Relaxed structures: AgAlTe2

In AgAlTe2, a fraction x of the Al atoms was replaced by Ga. Every composition used one cell of 16 atoms with 4 of these sites, and the atoms and the lattice relaxed.

AgAlTe2 (Pmn21), relaxed in PBEsol (VASP):
{"group": "Pmn2_1", "cell": {"a": 4.412, "b": 8.795, "c": 6.222}, "sites": [["Ag", "2a", 0, 0.1375, 0.0002], ["Al", "2a", 0, 0.6314, 0.043], ["Te", "2a", 0, 0.3802, 0.2849], ["Te", "2a", 0, 0.879, 0.2497]]}

Ag4Al3GaTe8 (Cm), relaxed in PBEsol (VASP):
{"group": "Cm", "cell": {"a": 12.445, "b": 8.827, "c": 8.789, "beta": 90.09}, "sites": [["Ag", "2a", 0.0002, 0, 0.1367], ["Ag", "2a", 0.0006, 0.5, 0.1351], ["Ag", "4b", 0.2503, 0.2488, 0.8629], ["Al", "2a", 0.0195, 0, 0.6299], ["Al", "4b", 0.2712, 0.2506, 0.3695], ["Ga", "2a", 0.0226, 0.5, 0.6326], ["Te", "2a", 0.124, 0, 0.8777], ["Te", "2a", 0.1277, 0.5, 0.8806], ["Te", "2a", 0.1421, 0.5, 0.3784], ["Te", "2a", 0.1424, 0, 0.3801], ["Te", "4b", 0.3748, 0.25, 0.1215], ["Te", "4b", 0.3918, 0.2505, 0.6205]]}

Ag2AlGaTe4 (Pc), relaxed in r2SCAN (VASP):
{"group": "Pc", "cell": {"a": 7.692, "b": 8.9, "c": 7.697, "beta": 109.6}, "sites": [["Ag", "2a", 0.4998, 0.1339, 0.0028], ["Ag", "2a", 0.9975, 0.135, 0.4999], ["Al", "2a", 0.9803, 0.3726, 0.0196], ["Ga", "2a", 0.4766, 0.3702, 0.5229], ["Te", "2a", 0.3568, 0.3805, 0.1426], ["Te", "2a", 0.375, 0.1249, 0.6253], ["Te", "2a", 0.8578, 0.3822, 0.6431], ["Te", "2a", 0.8786, 0.128, 0.1216]]}

Ag2AlGaTe4 (Pc), relaxed in PBEsol (VASP):
{"group": "Pc", "cell": {"a": 7.628, "b": 8.784, "c": 7.632, "beta": 109.29}, "sites": [["Ag", "2a", 0.5003, 0.1349, 0.0022], ["Ag", "2a", 0.9985, 0.1367, 0.499], ["Al", "2a", 0.981, 0.3707, 0.0196], ["Ga", "2a", 0.4769, 0.3683, 0.522], ["Te", "2a", 0.3583, 0.3781, 0.1414], ["Te", "2a", 0.3726, 0.1201, 0.6279], ["Te", "2a", 0.8586, 0.3796, 0.6419], ["Te", "2a", 0.876, 0.1224, 0.1239]]}

Ag4AlGa3Te8 (Cm), relaxed in PBEsol (VASP):
{"group": "Cm", "cell": {"a": 12.44, "b": 8.837, "c": 8.777, "beta": 90.07}, "sites": [["Ag", "2a", 0.0003, 0, 0.8632], ["Ag", "2a", 0.0013, 0.5, 0.865], ["Ag", "4b", 0.2508, 0.2487, 0.1347], ["Al", "2a", 0.0191, 0, 0.3711], ["Ga", "2a", 0.0223, 0.5, 0.3691], ["Ga", "4b", 0.2704, 0.2502, 0.6307], ["Te", "2a", 0.1239, 0, 0.1225], ["Te", "2a", 0.1276, 0.5, 0.1206], ["Te", "2a", 0.1411, 0, 0.6208], ["Te", "2a", 0.1412, 0.5, 0.6221], ["Te", "4b", 0.3767, 0.2498, 0.8789], ["Te", "4b", 0.3915, 0.25, 0.3784]]}

AgGaTe2 (Pmn21), relaxed in r2SCAN (VASP):
{"group": "Pmn2_1", "cell": {"a": 4.448, "b": 8.885, "c": 6.281}, "sites": [["Ag", "2a", 0, 0.1333, 0.0024], ["Ga", "2a", 0, 0.6274, 0.0424], ["Te", "2a", 0, 0.3797, 0.2846], ["Te", "2a", 0, 0.8735, 0.2483]]}
